Crystal record: Mo4ZnGeC2 (P-6m2)

Mo4ZnGeC2 was built from V4ZnGeC2 (P-6m2) by replacing V by Mo.

The geometry is from r2SCAN (our DFT code, 500 eV cutoff) under symmetry constraints. Values from PBEsol (our DFT code) follow a separate relaxation.

Computing times, on virtual CPUs of a shared AMD EPYC server
Method | k-points | One run
r2SCAN (our DFT code) | 16×16×3 | 62 s on 1 CPU
PBEsol (our DFT code) | 16×16×3 | 44 s on 1 CPU
rSCAN (GPAW) | 16×16×3 | not given
TM (VASP) | 16×16×3 | not given
HSE06 (our DFT code) | 13×13×3 | 44 s on 8 CPUs
HSEsol (our DFT code) | 13×13×3 | 34 s on 8 CPUs
PBEsol+DMFT (w2dynamics) | 16×16×4 | not given
One run is the wall time to compute the 8-atom cell from scratch, at fixed geometry with those k-points, plus any analysis of its bands, orbitals and charges, which differs between methods. DMFT's k-points and times are for primitive cells, which can have fewer atoms, and one run covers its bands and all the iterations of its loop.

The formation energy's elemental references include diamond-cubic C. The resistivity is only the part that phonons cause in a perfect, ordered crystal, by the Boltzmann equation with harmonic phonons and no thermal expansion. In tests, half of 74 compounds measured 1.1 to 2 times r2SCAN's value, or 1.2 to 2.1 times PBEsol's, in part from their defects. A quarter measured more, carbides often several times as much, and a few about a third less than was computed. The mean over directions is the inverse of the mean conductivity, and is near a polycrystal's value.

{"space_group": "P-6m2 (No. 187)", "abc_angstrom": [3.086, 3.086, 12.832], "angles": [90, 90, 120], "sites": [["C", "2h", 0.3333, 0.6667, 0.2531], ["Mo", "2i", 0.6667, 0.3333, 0.3456], ["Mo", "2g", 0, 0, 0.1672], ["Zn", "1e", 0.6667, 0.3333, 0], ["Ge", "1b", 0, 0, 0.5]]}

Property | Method and value
Formation energy (eV/atom) | r2SCAN gives −0.065, PBEsol gives −0.116
Volume per atom (Å³) | r2SCAN gives 13.23, PBEsol gives 12.98
Resistivity from phonons at 300 K (mean over directions), in μΩ cm | r2SCAN gives 37.9, PBEsol gives 31.1
Bulk modulus (GPa) | PBEsol gives 213

It has no band gap in r2SCAN, and the states at the Fermi level are mainly Mo d. It has none in HSE06 or HSEsol either. Dynamical mean-field theory (PBEsol+DMFT in w2dynamics; U = 3.2 eV and J = 0.53 eV on Mo d) describes the paramagnet at 600 K. Such results depend on U and J. The paramagnet is a Fermi liquid. It has a mass enhancement of 1.1 and no large unscreened d moment.

At 0 K, r2SCAN finds no imaginary vibration in a supercell of 400 atoms.